Relaxed structures: CdZnSiO4

In CdZnSiO4, one Si atom in 4 was replaced by Al, In or Sb. All runs used one cell of 28 atoms, in which the atoms and the lattice relaxed.

Al substituting for Si in CdZnSiO4 (I212121), 1 in 4, spin-polarized, relaxed in PBEsol (VASP):
28
Lattice="-6.8005 0 0 0 -6.989 -0.0524 0 0.0551 7.4547" pbc="T T T"
Cd -1.653 -5.89 -0.02
O -3.428 -0.053 0.391
O -3.331 -3.413 0.454
Zn -0.004 -1.804 0.54
Si -2.431 -3.481 1.837
O -1.512 -2.111 1.787
O -5.378 -1.458 1.775
O -5.378 -5.504 1.9
O -1.512 -4.85 1.888
Al -4.401 0.014 1.864
Zn -0.004 -5.157 3.135
O -3.331 -3.548 3.221
O -3.428 -6.908 3.284
Cd -5.08 -2.34 3.711
Cd -1.653 -1.071 3.695
O -6.702 -6.869 4.158
O -0.096 -3.496 4.189
Zn -3.381 -5.246 4.271
O -4.902 -5.56 5.505
O -1.918 -4.825 5.522
Si -1.012 -3.453 5.565
O -1.918 -2.082 5.607
O -4.902 -1.346 5.624
Si -5.795 0.041 5.591
O -0.096 -3.41 6.941
Zn -3.381 -1.66 6.858
O -6.702 -0.037 6.972
Cd -5.08 -4.566 7.419

In substituting for Si in CdZnSiO4 (I212121), 1 in 4, spin-polarized, relaxed in PBEsol (VASP):
28
Lattice="-6.9545 0 0 0 -7.1605 -0.1023 0 0.1095 7.3798" pbc="T T T"
Cd -1.559 -6.048 -0.035
O -3.318 -0.114 0.227
O -3.419 -3.455 0.398
Zn -0.105 -1.884 0.516
O -5.604 -1.729 1.749
O -5.604 -5.376 1.839
O -1.624 -4.931 1.828
Si -2.541 -3.553 1.794
O -1.624 -2.175 1.759
In -4.581 0.027 1.845
Zn -0.105 -5.222 3.072
O -3.419 -3.65 3.189
O -3.318 -6.992 3.361
Cd -1.559 -1.058 3.623
Cd -5.217 -2.546 3.696
O -6.804 -6.951 4.055
O -0.137 -3.57 4.126
Zn -3.427 -5.324 4.285
O -4.992 -5.685 5.478
O -1.961 -4.871 5.492
Si -1.067 -3.498 5.484
O -1.961 -2.125 5.476
O -4.992 -1.312 5.489
Si -5.885 0.082 5.535
Zn -3.427 -1.672 6.682
O -0.137 -3.426 6.841
O -6.804 -0.046 6.913
Cd -5.217 -4.45 7.271

Sb substituting for Si in CdZnSiO4 (I212121), 1 in 4, spin-polarized, relaxed in PBEsol (VASP):
28
Lattice="-6.8524 0 0 0 -7.2505 -0.1045 0 0.1093 7.4233" pbc="T T T"
Cd -1.526 -6.083 -0.027
O -3.311 -0.112 0.285
O -3.388 -3.483 0.414
Zn -0.119 -1.889 0.486
O -5.522 -5.568 1.79
O -1.587 -4.977 1.829
Si -2.499 -3.598 1.804
O -1.587 -2.219 1.778
O -5.522 -1.628 1.817
Sb -4.474 0.027 1.856
Zn -0.119 -5.307 3.121
O -3.388 -3.713 3.193
O -3.311 -7.084 3.322
Cd -1.526 -1.113 3.634
Cd -5.114 -2.546 3.772
O -6.722 -7.045 4.078
O -0.108 -3.634 4.154
Zn -3.375 -5.376 4.293
O -4.925 -5.772 5.478
O -1.932 -4.921 5.528
Si -1.038 -3.543 5.515
O -1.932 -2.165 5.502
O -4.925 -1.314 5.552
Si -5.81 0.082 5.567
Zn -3.375 -1.71 6.737
O -0.108 -3.453 6.876
O -6.722 -0.041 6.953
Cd -5.114 -4.54 7.258
